Relaxed structures from a DFT study of Be on Si's site in Si2ON2 (Cmc21)

They can include metastable forms and reference structures, such as a clean host or a free molecule. Learned potentials proposed many of the starting structures, and made any amorphous part.

A periodic cell (BeN64O32Si63, charge +1, atomic moments summing to 2.1 μB), relaxed in r2SCAN:
160
Lattice="-8.8846 0 9.712 8.8846 0 9.712 -8.8846 11.0019 0" pbc="T T T"
N -6.4 7.565 0.759
Si -2.848 1.919 2.417
Si -1.575 4.67 2.425
Si -6.016 7.415 2.44
Si -7.3 10.177 2.46
O -8.867 9.829 2.592
O -4.443 7.1 2.659
N -1.923 0.676 3.178
N 1.945 0.684 3.204
N -2.491 3.427 3.186
N -6.947 6.179 3.181
N -6.381 8.93 3.196
Si -6.014 3.583 4.845
Si -11.745 9.079 4.85
Si -1.571 0.822 4.853
Si 1.571 0.827 4.887
Si -2.869 3.573 4.854
Si -7.316 6.331 4.855
Si -1.575 6.326 4.855
Si -6.005 9.076 4.874
O 0 1.152 5.111
O -4.443 3.893 5.106
O -8.885 6.656 5.103
O -4.437 9.406 5.108
N -6.387 2.066 5.603
N -2.506 2.057 5.609
N 2.502 2.069 5.621
N -6.946 4.816 5.603
N -1.942 4.813 5.609
N -6.382 7.563 5.613
N -2.501 7.566 5.608
N -10.821 10.316 5.61
N -6.941 10.314 5.619
Si -5.992 1.943 7.261
Si -2.855 1.914 7.283
Si 2.878 1.92 7.295
Si -7.329 4.677 7.27
Si -1.57 4.675 7.28
Si 1.57 4.669 7.291
Si -11.747 7.424 7.282
Si -6.009 7.416 7.286
Si -2.868 7.425 7.282
Si -10.45 10.17 7.281
Si -7.309 10.167 7.295
Si -1.588 10.187 7.283
O 4.447 1.594 7.534
O -8.891 4.347 7.524
O -0.001 4.346 7.536
O -4.439 7.091 7.531
O -8.882 9.843 7.535
O -4.441 1.588 7.553
N -6.874 0.649 8.046
N -1.936 0.677 8.04
N 1.947 0.677 8.04
N -6.406 3.423 8.031
N -2.496 3.426 8.032
N 2.504 3.434 8.043
N -10.826 6.183 8.037
N -6.937 6.17 8.039
N -1.942 6.183 8.035
N 1.944 6.187 8.04
N -11.381 8.935 8.04
N -6.385 8.922 8.041
N -2.495 8.935 8.034
Be -7.321 0.808 9.714
Si -1.555 0.822 9.711
Si 1.583 0.822 9.714
Si 7.39 0.838 9.705
Si -11.743 3.569 9.715
Si -6.017 3.603 9.696
Si -2.848 3.567 9.704
Si 2.881 3.572 9.715
Si -10.459 6.324 9.71
Si -7.321 6.331 9.707
Si -1.58 6.331 9.708
Si 1.562 6.313 9.71
Si -14.866 9.041 9.706
Si -11.729 9.078 9.714
Si -6.009 9.071 9.712
Si -2.867 9.088 9.709
O -8.816 1.107 9.918
O -4.441 3.84 9.943
O 0.012 1.15 9.958
O 4.452 3.89 9.966
O -0.004 6.645 9.958
O -8.887 6.651 9.955
O -13.316 9.402 9.962
O -4.441 9.397 9.956
N -6.396 2.077 10.49
N -2.478 2.066 10.463
N 2.509 2.062 10.464
N 6.426 2.068 10.464
N -10.825 4.82 10.465
N -6.944 4.808 10.473
N -1.957 4.821 10.466
N 1.947 4.814 10.465
N -11.379 7.57 10.466
N -6.382 7.555 10.463
N -2.496 7.573 10.463
N -15.736 10.33 10.49
N -10.82 10.32 10.471
N -6.941 10.309 10.463
N -1.945 10.329 10.454
Si -2.856 1.921 12.131
Si 2.888 1.918 12.133
Si -1.578 4.673 12.14
Si 1.568 4.663 12.137
Si -11.75 7.422 12.14
Si -6.007 7.418 12.136
Si -2.863 7.425 12.135
Si -10.452 10.171 12.146
Si -7.307 10.168 12.135
Si -1.57 10.176 12.116
Si -6.021 1.933 12.193
Si -7.316 4.679 12.157
O -4.448 1.579 12.309
O 4.461 1.596 12.374
O -0.005 4.342 12.377
O -8.883 4.352 12.386
O -4.436 7.099 12.384
O -8.88 9.853 12.39
N -1.947 0.682 12.897
N 1.958 0.676 12.888
N -6.392 3.438 12.916
N -2.513 3.431 12.89
N 2.503 3.429 12.889
N -10.83 6.18 12.894
N -6.934 6.183 12.899
N -1.94 6.184 12.892
N -11.384 8.933 12.894
N -6.378 8.926 12.886
N -2.48 8.933 12.891
Si -1.573 0.831 14.572
Si 1.573 0.82 14.551
Si -6.016 3.584 14.593
Si -2.871 3.577 14.569
Si -7.316 6.33 14.571
Si -1.573 6.328 14.566
Si -11.75 9.077 14.569
Si -6.004 9.073 14.553
O 0.005 1.15 14.812
O -4.443 3.905 14.815
O -8.886 6.654 14.813
O -4.436 9.404 14.807
N -2.501 2.069 15.323
N -6.943 4.825 15.332
N -1.944 4.819 15.318
N -6.383 7.57 15.321
N -2.498 7.569 15.321
N -10.823 10.319 15.318
N -6.944 10.306 15.304
Si -2.866 1.923 17.002
Si -1.581 4.671 16.993
Si -6.007 7.41 16.985
Si -7.326 10.147 16.967
O -4.439 7.111 17.248
O -8.886 9.88 17.241
N -1.936 0.688 17.748
N -2.504 3.436 17.749
N -6.388 8.938 17.754

A periodic cell (BeN32O16Si31, charge +1, net moment 3 μB), relaxed in HSE06:
80
Lattice="8.8846 -5.5009 0 -8.8846 -5.5009 0 0 -5.5009 -9.712" pbc="T T T"
Si -2.84 -12.928 -9.705
Be -7.342 -10.19 -9.707
O 0.057 -15.407 -9.5
O 4.437 -12.661 -9.485
O -4.431 -12.611 -9.451
O -0.005 -9.854 -9.476
N -2.453 -14.423 -8.955
N 1.935 -11.695 -8.952
N 6.911 -11.662 -8.963
N -2.478 -8.919 -8.958
N 2.48 -8.945 -8.954
N 2.483 -14.429 -8.938
N -6.853 -11.675 -8.94
N -1.954 -11.669 -8.947
Si -1.581 -11.824 -7.277
Si 1.562 -11.823 -7.272
Si -2.857 -9.072 -7.293
Si 2.88 -9.084 -7.278
Si 6.033 -9.078 -7.294
Si -1.586 -6.321 -7.305
Si -6.018 -9.071 -7.227
Si 1.568 -6.329 -7.24
O -4.449 -9.406 -7.118
O 4.451 -9.394 -7.074
O 0.004 -6.665 -7.132
O -0.004 -12.133 -7.036
N -2.494 -13.072 -6.524
N 2.476 -13.071 -6.515
N -6.937 -10.321 -6.511
N -1.963 -10.318 -6.522
N 1.958 -10.321 -6.522
N 6.941 -10.325 -6.527
N -2.493 -7.569 -6.53
N 2.499 -7.571 -6.521
Si -1.583 -10.169 -4.852
Si 1.561 -10.173 -4.858
Si -2.869 -7.42 -4.857
Si 2.873 -7.414 -4.851
Si 6.014 -7.424 -4.856
Si -1.585 -4.673 -4.855
Si -6.014 -7.418 -4.848
Si 1.556 -4.666 -4.836
O -0.005 -9.852 -4.612
O -4.446 -7.099 -4.624
O 4.439 -7.106 -4.602
O -0.011 -4.347 -4.608
N -1.955 -11.679 -4.101
N 1.937 -11.686 -4.103
N -6.397 -8.926 -4.095
N -2.502 -8.926 -4.097
N 2.481 -8.925 -4.098
N 6.375 -8.934 -4.097
N -1.955 -6.178 -4.099
N 1.942 -6.177 -4.1
Si -2.865 -9.074 -2.421
Si 2.894 -9.042 -2.449
Si -7.338 -6.37 -2.45
Si -1.586 -6.325 -2.429
Si 1.548 -6.323 -2.437
Si 7.288 -6.31 -2.429
Si -2.866 -3.578 -2.425
Si 2.877 -3.594 -2.433
O -0.012 -12.115 -2.18
O -4.444 -9.387 -2.174
O 4.434 -9.41 -2.156
O -0.012 -6.642 -2.186
N -1.951 -10.312 -1.671
N 2.003 -10.35 -1.66
N -6.398 -7.571 -1.666
N -2.502 -7.563 -1.669
N 2.471 -7.572 -1.677
N 6.386 -7.568 -1.678
N -1.956 -4.819 -1.669
N 1.95 -4.826 -1.67
Si 2.869 -7.386 -0.021
Si -1.579 -4.671 -0.001
Si 1.553 -4.682 -0.005
Si 7.388 -4.657 -0.004
Si 2.918 -1.984 -0.014
Si -2.853 -1.915 -0.006

A periodic cell (BeN32O16Si31, net moment 2 μB), relaxed in HSE06:
80
Lattice="8.8846 -5.5009 0 -8.8846 -5.5009 0 0 -5.5009 -9.712" pbc="T T T"
Si 2.857 -12.98 -9.685
Si -2.845 -12.93 -9.705
Si -1.583 -10.164 -9.704
Si 1.562 -10.191 -9.708
Be -7.351 -10.102 -9.662
O 0.022 -15.414 -9.528
O -4.434 -12.595 -9.467
O 4.428 -12.575 -9.513
O -0.006 -9.847 -9.474
N 2.527 -14.459 -8.951
N -2.483 -14.433 -8.96
N 1.942 -11.69 -8.959
N 6.908 -11.676 -8.962
N -2.507 -8.924 -8.952
N 2.479 -8.929 -8.952
N -6.869 -11.654 -8.945
N -1.952 -11.673 -8.948
Si -1.571 -11.828 -7.278
Si 1.572 -11.844 -7.29
Si -6.008 -9.068 -7.32
Si -2.874 -9.074 -7.277
Si 2.87 -9.084 -7.276
Si 6.025 -9.083 -7.295
Si -1.577 -6.324 -7.31
Si 1.58 -6.307 -7.243
O 4.445 -9.387 -7.055
O 0.013 -6.652 -7.131
O -0.002 -12.141 -7.033
O -4.436 -9.38 -6.992
N -2.491 -13.077 -6.527
N 2.488 -13.074 -6.519
N -6.905 -10.32 -6.512
N -1.949 -10.32 -6.526
N 1.95 -10.328 -6.528
N 6.937 -10.328 -6.528
N -2.466 -7.571 -6.522
N 2.488 -7.573 -6.52
Si -1.579 -10.176 -4.855
Si 1.569 -10.181 -4.862
Si -6.007 -7.426 -4.865
Si -2.862 -7.423 -4.858
Si 2.865 -7.419 -4.85
Si 6.014 -7.432 -4.859
Si -1.571 -4.676 -4.859
Si 1.58 -4.667 -4.853
O -0.001 -9.869 -4.605
O -4.437 -7.105 -4.618
O 4.439 -7.125 -4.61
O 0.004 -4.36 -4.626
N -1.966 -11.683 -4.103
N 1.95 -11.689 -4.105
N -6.401 -8.922 -4.09
N -2.49 -8.928 -4.095
N 2.476 -8.927 -4.096
N 6.392 -8.937 -4.097
N -1.95 -6.178 -4.095
N 1.955 -6.174 -4.092
Si -2.869 -9.076 -2.423
Si 2.885 -9.041 -2.436
Si -7.339 -6.356 -2.449
Si -1.574 -6.326 -2.424
Si 1.571 -6.325 -2.422
Si 7.278 -6.32 -2.429
Si -2.869 -3.585 -2.426
Si 2.865 -3.58 -2.43
O -0.019 -12.116 -2.204
O -4.451 -9.362 -2.183
O 4.433 -9.427 -2.19
O -0.001 -6.635 -2.19
N -1.981 -10.329 -1.674
N 1.978 -10.338 -1.661
N -6.409 -7.562 -1.662
N -2.488 -7.569 -1.666
N 2.482 -7.572 -1.67
N 6.386 -7.582 -1.675
N -1.957 -4.823 -1.664
N 1.947 -4.815 -1.667
Si 7.368 -4.671 -0.007
Si 2.905 -1.958 -0.01
Si -2.892 -1.911 -0.002

A periodic cell (BeN32O16Si31, charge -1, net moment 1 μB), relaxed in HSE06:
80
Lattice="8.8846 -5.5009 0 -8.8846 -5.5009 0 0 -5.5009 -9.712" pbc="T T T"
Si -2.857 -12.936 -9.71
Si 1.579 -10.18 -9.709
Si 7.381 -10.167 -9.703
O -4.428 -12.612 -9.477
O 4.439 -12.618 -9.487
O 0.002 -9.862 -9.478
O 0.012 -15.398 -9.412
N -2.493 -14.437 -8.959
N -1.95 -11.678 -8.956
N 1.95 -11.695 -8.954
N 6.907 -11.676 -8.952
N -2.488 -8.927 -8.958
N 2.496 -8.931 -8.957
N 2.46 -14.441 -8.943
N -6.87 -11.643 -8.945
Si -1.573 -11.826 -7.285
Si 1.579 -11.831 -7.28
Si -6.034 -9.087 -7.286
Si -2.875 -9.073 -7.29
Si 2.867 -9.065 -7.281
Si 6.019 -9.077 -7.295
Si -1.566 -6.323 -7.3
Si 1.585 -6.305 -7.3
O -4.449 -9.389 -7.056
O 0.01 -6.645 -7.073
O 0 -12.128 -7.043
O 4.443 -9.381 -7.046
N -2.482 -13.074 -6.527
N 2.477 -13.081 -6.517
N -6.925 -10.324 -6.502
N -1.964 -10.321 -6.529
N 1.962 -10.324 -6.529
N 6.925 -10.326 -6.525
N -2.48 -7.573 -6.526
N 2.481 -7.565 -6.519
Si -1.57 -10.176 -4.858
Si -2.872 -7.427 -4.858
Si 6.016 -7.422 -4.857
Si -1.578 -4.674 -4.858
Si 1.584 -10.178 -4.848
Si -6.031 -7.426 -4.846
Si 2.868 -7.433 -4.85
Si 1.574 -4.68 -4.842
O 0.002 -9.855 -4.643
O -4.447 -7.119 -4.628
O 4.444 -7.1 -4.63
O -0.004 -4.368 -4.613
N -1.956 -11.678 -4.099
N 1.943 -11.689 -4.101
N -6.398 -8.935 -4.089
N -2.484 -8.93 -4.099
N 2.499 -8.933 -4.101
N 6.396 -8.929 -4.099
N -1.962 -6.178 -4.097
N 1.955 -6.184 -4.09
Si -2.859 -9.086 -2.422
Si 2.828 -9.116 -2.402
Si -7.311 -6.279 -2.398
Si -1.574 -6.325 -2.428
Si 1.583 -6.334 -2.42
Si 7.326 -6.327 -2.424
Si -2.885 -3.571 -2.428
Si 2.866 -3.565 -2.417
O -0.001 -12.188 -2.221
O -4.44 -9.382 -2.195
O 4.435 -9.375 -2.196
O 0 -6.627 -2.196
N -1.946 -10.326 -1.669
N 1.921 -10.312 -1.69
N -6.403 -7.57 -1.661
N -2.482 -7.574 -1.671
N 2.498 -7.566 -1.675
N 6.398 -7.572 -1.672
N -1.96 -4.819 -1.672
N 1.961 -4.824 -1.665
Si 2.866 -7.449 -0.008
Be -7.369 -4.666 -0.033
Si -1.574 -4.672 -0.004
Si -2.871 -1.914 -0.005
Si 2.879 -1.906 -0.001

A periodic cell (BeN32O16Si31, charge -2), relaxed in HSE06:
80
Lattice="8.8846 -5.5009 0 -8.8846 -5.5009 0 0 -5.5009 -9.712" pbc="T T T"
Si 2.86 -12.98 -9.695
Be -7.333 -10.168 -9.707
Si -1.581 -10.166 -9.711
Si 1.586 -10.181 -9.705
Si 7.406 -10.155 -9.7
Si 2.835 -7.382 -9.694
O -4.441 -12.623 -9.491
O 4.441 -12.553 -9.502
O -0.003 -9.863 -9.481
O 0.024 -15.335 -9.433
N -2.504 -14.439 -8.96
N 2.539 -14.444 -8.964
N -6.943 -11.695 -8.955
N -1.958 -11.677 -8.957
N 1.947 -11.687 -8.954
N 6.94 -11.677 -8.952
N -2.504 -8.921 -8.955
N 2.506 -8.944 -8.958
Si -1.572 -11.826 -7.289
Si 1.584 -11.842 -7.287
Si -6.027 -9.089 -7.339
Si -2.884 -9.071 -7.281
Si 2.857 -9.069 -7.285
Si 6.011 -9.079 -7.297
Si -1.556 -6.32 -7.291
Si 1.58 -6.306 -7.339
O -0.002 -12.131 -7.044
O -4.44 -9.381 -6.995
O 4.438 -9.378 -7.031
O 0.002 -6.626 -6.999
N -2.486 -13.073 -6.53
N 2.482 -13.084 -6.52
N -6.914 -10.328 -6.518
N -1.953 -10.319 -6.532
N 1.959 -10.332 -6.525
N 6.918 -10.321 -6.522
N -2.483 -7.567 -6.525
N 2.469 -7.576 -6.52
Si -1.568 -10.175 -4.86
Si -6.032 -7.436 -4.856
Si -2.872 -7.425 -4.857
Si 2.856 -7.437 -4.858
Si 6.012 -7.422 -4.859
Si -1.572 -4.672 -4.859
Si 1.587 -4.685 -4.867
Si 1.59 -10.187 -4.845
O 0.005 -9.863 -4.639
O -4.446 -7.122 -4.621
O 4.439 -7.109 -4.636
O 0.003 -4.371 -4.622
N -1.962 -11.675 -4.101
N 1.943 -11.699 -4.102
N -6.395 -8.941 -4.091
N -2.479 -8.928 -4.097
N 2.497 -8.935 -4.098
N 6.4 -8.925 -4.097
N -1.963 -6.175 -4.095
N 1.956 -6.184 -4.091
Si -2.855 -9.091 -2.42
Si 2.818 -9.116 -2.389
Si -7.305 -6.285 -2.392
Si -1.574 -6.324 -2.424
Si 1.592 -6.332 -2.417
Si 7.327 -6.33 -2.424
Si -2.889 -3.57 -2.425
Si 2.866 -3.563 -2.417
O -0.001 -12.203 -2.236
O -4.435 -9.393 -2.206
O 4.433 -9.381 -2.207
O 0.001 -6.618 -2.201
N -1.936 -10.328 -1.669
N 1.909 -10.316 -1.687
N -6.391 -7.571 -1.668
N -2.48 -7.576 -1.671
N 2.501 -7.564 -1.674
N 6.394 -7.57 -1.671
N -1.963 -4.818 -1.669
N 1.955 -4.819 -1.667
Si -2.878 -7.436 0.001
Si -2.881 -1.896 0

A periodic cell (BeN32O16Si31, charge -1, net moment 1 μB), relaxed in HSE06:
80
Lattice="8.8846 -5.5009 0 -8.8846 -5.5009 0 0 -5.5009 -9.712" pbc="T T T"
Si 1.589 -10.167 -9.711
Si 7.403 -10.146 -9.697
Si 2.852 -7.388 -9.697
O 4.451 -12.66 -9.472
O -4.434 -12.623 -9.484
O 0.009 -9.873 -9.481
O 0.033 -15.33 -9.415
N -2.495 -14.435 -8.959
N -6.913 -11.681 -8.95
N -1.951 -11.679 -8.96
N 6.929 -11.667 -8.957
N -2.464 -8.923 -8.959
N 2.516 -8.945 -8.955
N 2.454 -14.418 -8.946
N 1.952 -11.692 -8.948
Si -1.579 -11.829 -7.29
Si 1.578 -11.823 -7.271
Si -6.038 -9.093 -7.252
Si -2.865 -9.071 -7.298
Si 2.869 -9.064 -7.28
Si 6.017 -9.079 -7.296
Si -1.564 -6.318 -7.294
Si 1.574 -6.319 -7.338
O -4.452 -9.395 -7.127
O -0.001 -12.121 -7.046
O 4.445 -9.385 -7.035
O -0.003 -6.636 -7.022
N -2.485 -13.074 -6.527
N 2.473 -13.084 -6.513
N -6.939 -10.328 -6.507
N -1.971 -10.325 -6.529
N 1.966 -10.326 -6.522
N 6.923 -10.322 -6.52
N -2.497 -7.569 -6.533
N 2.476 -7.569 -6.521
Si -1.573 -10.172 -4.859
Si -2.874 -7.428 -4.86
Si 2.863 -7.432 -4.859
Si 6.012 -7.418 -4.857
Si -1.585 -4.671 -4.854
Si 1.584 -10.175 -4.843
Si -6.036 -7.427 -4.837
Si 1.565 -4.683 -4.845
O 0.001 -9.852 -4.649
O -4.451 -7.123 -4.634
O 4.44 -7.093 -4.63
O -0.01 -4.363 -4.604
N -1.952 -11.676 -4.101
N 1.935 -11.69 -4.102
N -6.395 -8.942 -4.09
N -2.489 -8.929 -4.098
N 2.502 -8.93 -4.097
N 6.383 -8.926 -4.097
N -1.966 -6.179 -4.099
N 1.949 -6.185 -4.095
Si -2.853 -9.092 -2.418
Si 2.828 -9.119 -2.402
Si -7.299 -6.291 -2.393
Si -1.579 -6.327 -2.429
Si 1.578 -6.331 -2.428
Si 7.336 -6.322 -2.427
Si -2.884 -3.567 -2.424
Si 2.875 -3.568 -2.414
O 0.007 -12.193 -2.22
O -4.432 -9.407 -2.199
O 4.435 -9.366 -2.177
O -0.002 -6.626 -2.197
N -1.922 -10.321 -1.666
N 1.926 -10.318 -1.683
N -6.383 -7.574 -1.668
N -2.485 -7.575 -1.674
N 2.5 -7.562 -1.678
N 6.397 -7.561 -1.676
N -1.957 -4.818 -1.675
N 1.963 -4.829 -1.666
Si -2.871 -7.436 -0.001
Si 2.875 -7.4 -0.025
Be -7.38 -4.74 -0.036
Si -1.567 -4.676 -0.007
Si -2.843 -1.912 -0.006

A periodic cell (BeN32O16Si31, charge +2), relaxed in HSE06:
80
Lattice="8.8846 -5.5009 0 -8.8846 -5.5009 0 0 -5.5009 -9.712" pbc="T T T"
O 4.467 -12.376 -9.63
Si 1.496 -10.084 -9.604
O -0.052 -9.748 -9.59
O 0.047 -15.184 -9.51
O -4.46 -12.548 -9.462
N -2.486 -14.376 -8.984
N -1.98 -11.602 -8.986
N 6.981 -11.599 -8.999
N -2.539 -8.835 -9.015
N 1.953 -11.596 -8.905
N 2.404 -8.81 -8.869
N -6.502 -10.185 -8.8
N -6.609 -11.428 -8.669
Si 1.566 -11.884 -7.26
Si -1.599 -11.774 -7.314
Si -2.888 -9.028 -7.344
Si 6.054 -9.042 -7.312
Si -1.567 -6.29 -7.333
O -4.493 -9.418 -7.23
Si 2.906 -9.131 -7.224
O 0.034 -6.699 -7.205
O -0.022 -12.1 -7.094
O 4.482 -9.419 -7.1
Si -6.084 -9.301 -7.143
Si 1.589 -6.425 -7.021
N -2.523 -13.019 -6.558
N -1.969 -10.258 -6.569
N 7.008 -10.278 -6.554
N -6.509 -7.75 -6.567
N -2.52 -7.522 -6.578
N 2.026 -10.408 -6.494
N 2.513 -7.667 -6.403
N 1.955 -4.958 -6.28
Si -1.545 -10.125 -4.898
Si -6.075 -7.532 -4.866
Si -2.905 -7.412 -4.899
Si 6.024 -7.365 -4.877
Si -1.611 -4.647 -4.859
Si 1.602 -10.228 -4.832
O 0.039 -9.824 -4.668
Si 2.918 -7.487 -4.746
O -4.504 -7.205 -4.712
Si 1.515 -4.752 -4.666
O 4.454 -7.037 -4.559
O -0.041 -4.406 -4.481
N 1.9 -11.79 -4.142
N -1.917 -11.631 -4.145
N 2.563 -9.008 -4.063
N -2.469 -8.892 -4.127
N 6.367 -8.884 -4.137
N -2.041 -6.146 -4.124
N -6.408 -9.017 -3.995
N 1.901 -6.29 -3.997
Si -2.813 -9.051 -2.452
Si -7.333 -6.397 -2.459
Si -1.68 -6.271 -2.454
Si 7.347 -6.276 -2.475
Si -2.871 -3.498 -2.462
Si 2.897 -9.186 -2.395
Si 1.453 -6.493 -2.392
Si 2.95 -3.667 -2.362
O -0.006 -12.217 -2.2
O -4.375 -9.436 -2.154
O 4.467 -9.313 -2.117
O -0.104 -6.578 -2.141
N 1.979 -10.432 -1.769
N -1.864 -10.263 -1.71
N -2.556 -7.524 -1.691
N 6.393 -7.492 -1.729
N -1.99 -4.761 -1.713
N -6.459 -7.683 -1.631
N 2.366 -7.702 -1.567
N 2.229 -5.088 -1.458
Be 1.321 -9.799 -0.5
Si 2.998 -6.604 -0.427
Si -1.642 -4.602 -0.053
Si -2.824 -1.81 -0.071
Si -1.493 -10.074 -0.032
Si -2.865 -7.377 -0.013
Si 2.904 -1.921 -0.031

A periodic cell (BeN32O16Si31, charge +1, net moment 1 μB), relaxed in HSE06:
80
Lattice="8.8846 -5.5009 0 -8.8846 -5.5009 0 0 -5.5009 -9.712" pbc="T T T"
Si -2.843 -12.927 -9.704
O 0.051 -15.389 -9.508
O 4.44 -12.657 -9.487
O -4.434 -12.602 -9.454
O -0.002 -9.854 -9.473
N -2.464 -14.425 -8.956
N 1.937 -11.697 -8.951
N 6.916 -11.664 -8.965
N -2.475 -8.92 -8.959
N 2.487 -8.948 -8.954
N 2.48 -14.427 -8.938
N -6.859 -11.679 -8.94
N -1.953 -11.67 -8.948
Si -1.581 -11.826 -7.277
Si 1.561 -11.824 -7.271
Si -2.856 -9.072 -7.294
Si 2.881 -9.084 -7.276
Si 6.031 -9.078 -7.293
Si -1.585 -6.321 -7.305
Si -6.016 -9.073 -7.228
Si 1.569 -6.329 -7.241
O -4.447 -9.407 -7.117
O 4.451 -9.396 -7.063
O 0.005 -6.664 -7.127
O -0.005 -12.136 -7.035
N -2.495 -13.073 -6.523
N 2.477 -13.072 -6.515
N -6.935 -10.323 -6.511
N -1.961 -10.318 -6.523
N 1.956 -10.321 -6.523
N 6.941 -10.324 -6.527
N -2.492 -7.569 -6.531
N 2.498 -7.571 -6.521
Si -1.581 -10.169 -4.853
Si 1.562 -10.173 -4.857
Si -2.871 -7.421 -4.858
Si 2.875 -7.415 -4.851
Si 6.014 -7.424 -4.854
Si -1.585 -4.674 -4.855
Si -6.015 -7.418 -4.848
Si 1.556 -4.667 -4.837
O -0.003 -9.851 -4.611
O -4.447 -7.1 -4.623
O 4.44 -7.106 -4.601
O -0.01 -4.35 -4.609
N -1.954 -11.678 -4.101
N 1.936 -11.686 -4.103
N -6.398 -8.926 -4.095
N -2.502 -8.927 -4.098
N 2.482 -8.926 -4.097
N 6.377 -8.935 -4.097
N -1.956 -6.179 -4.099
N 1.944 -6.179 -4.101
Si -2.868 -9.074 -2.422
Si 2.896 -9.042 -2.449
Si -7.336 -6.369 -2.448
Si -1.586 -6.326 -2.429
Si 1.549 -6.324 -2.437
Si 7.29 -6.309 -2.429
Si -2.864 -3.578 -2.425
Si 2.876 -3.594 -2.434
O -0.01 -12.108 -2.177
O -4.446 -9.386 -2.176
O 4.436 -9.409 -2.156
O -0.012 -6.644 -2.188
N -1.957 -10.314 -1.671
N 2.002 -10.348 -1.657
N -6.401 -7.573 -1.666
N -2.503 -7.564 -1.668
N 2.474 -7.571 -1.678
N 6.392 -7.57 -1.678
N -1.954 -4.82 -1.669
N 1.949 -4.827 -1.67
Si 2.873 -7.386 -0.022
Be -7.355 -4.68 -0.002
Si -1.576 -4.672 -0.001
Si 1.555 -4.683 -0.005
Si 7.381 -4.656 -0.005
Si 2.916 -1.982 -0.013
Si -2.851 -1.916 -0.006

A periodic cell (BeN32O16Si31, charge +2), relaxed in DD-RSH-CAM:
80
Lattice="8.8846 -5.5009 0 -8.8846 -5.5009 0 0 -5.5009 -9.712" pbc="T T T"
O 4.477 -12.385 -9.696
Si 1.495 -10.093 -9.6
O -0.055 -9.817 -9.6
O 0.017 -15.265 -9.541
O -4.46 -12.601 -9.487
N -2.477 -14.383 -8.966
N -2.006 -11.612 -8.971
N 6.953 -11.614 -8.979
N -2.523 -8.843 -9.002
N 1.989 -11.587 -8.899
N 2.378 -8.805 -8.864
N -6.486 -10.206 -8.787
N -6.601 -11.424 -8.654
Si 1.575 -11.869 -7.263
Si -1.592 -11.774 -7.31
Si -2.879 -9.031 -7.337
Si 6.046 -9.037 -7.302
Si -1.574 -6.285 -7.321
O -4.487 -9.367 -7.242
Si 2.893 -9.111 -7.222
O 0.032 -6.617 -7.18
O -0.01 -12.044 -7.13
Si -6.063 -9.285 -7.133
O 4.467 -9.34 -7.114
Si 1.585 -6.398 -7.013
N 2.36 -13.245 -6.558
N -1.993 -10.274 -6.552
N -2.487 -7.541 -6.562
N -2.477 -13.032 -6.542
N 2.045 -10.404 -6.486
N 6.955 -10.293 -6.538
N 2.468 -7.664 -6.396
N 2.002 -4.951 -6.269
Si -1.551 -10.143 -4.89
Si -6.071 -7.533 -4.862
Si -2.899 -7.43 -4.892
Si 6.03 -7.385 -4.873
Si -1.618 -4.665 -4.856
Si 1.6 -10.228 -4.831
Si 2.91 -7.487 -4.752
O 0.032 -9.894 -4.692
O -4.496 -7.279 -4.736
Si 1.52 -4.751 -4.673
O 4.456 -7.11 -4.603
O -0.041 -4.471 -4.54
N 1.948 -11.773 -4.133
N -1.952 -11.634 -4.129
N 2.517 -8.987 -4.056
N -2.441 -8.894 -4.109
N 6.406 -8.887 -4.12
N -2.069 -6.151 -4.108
N -6.451 -8.998 -3.98
N 1.938 -6.266 -3.99
Si -7.32 -6.368 -2.461
Si 7.342 -6.278 -2.47
Si -2.863 -3.503 -2.456
Si 2.895 -9.157 -2.4
Si -2.816 -9.052 -2.445
Si 1.462 -6.466 -2.399
Si -1.675 -6.272 -2.447
Si 2.939 -3.639 -2.361
O 0.005 -12.133 -2.238
O -4.39 -9.363 -2.186
O 4.463 -9.242 -2.174
O -0.09 -6.514 -2.187
N 2.013 -10.417 -1.764
N -1.924 -10.29 -1.689
N -2.508 -7.542 -1.674
N 6.451 -7.523 -1.71
N -2.031 -4.782 -1.691
N -6.48 -7.666 -1.62
N 2.366 -7.673 -1.584
N 2.234 -5.067 -1.455
Be 1.3 -9.859 -0.496
Si 3.007 -6.594 -0.441
Si -2.821 -1.826 -0.069
Si -2.864 -7.395 -0.007
Si -1.647 -4.622 -0.042
Si 7.363 -4.599 -0.023
Si 2.901 -1.931 -0.026
